Relaxed structures: InAlN2

In InAlN2, every In atom was replaced by Sc, Ga or Y. Each began in the structure of InAlN2, and the atoms and the lattice relaxed within its symmetry.

YAlN2 (R-3m), relaxed in LDA (CP2K):
{"group": "R-3m", "cell": {"a": 3.168, "c": 15.197}, "sites": [["Al", "3b", 0, 0, 0.5], ["N", "6c", 0, 0, 0.2394], ["Y", "3a", 0, 0, 0]]}

ScAlN2 (R-3m), held on the lattice of InAlN2, relaxed in r2SCAN (VASP):
{"group": "R-3m", "cell": {"a": 3.076, "c": 15.291}, "sites": [["Al", "3b", 0, 0, 0.5], ["N", "6c", 0, 0, 0.2432], ["Sc", "3a", 0, 0, 0]]}

ScAlN2 (R-3m), held on the lattice of InAlN2, relaxed in LDA (CP2K):
{"group": "R-3m", "cell": {"a": 3.056, "c": 15.196}, "sites": [["Al", "3b", 0, 0, 0.5], ["N", "6c", 0, 0, 0.244], ["Sc", "3a", 0, 0, 0]]}
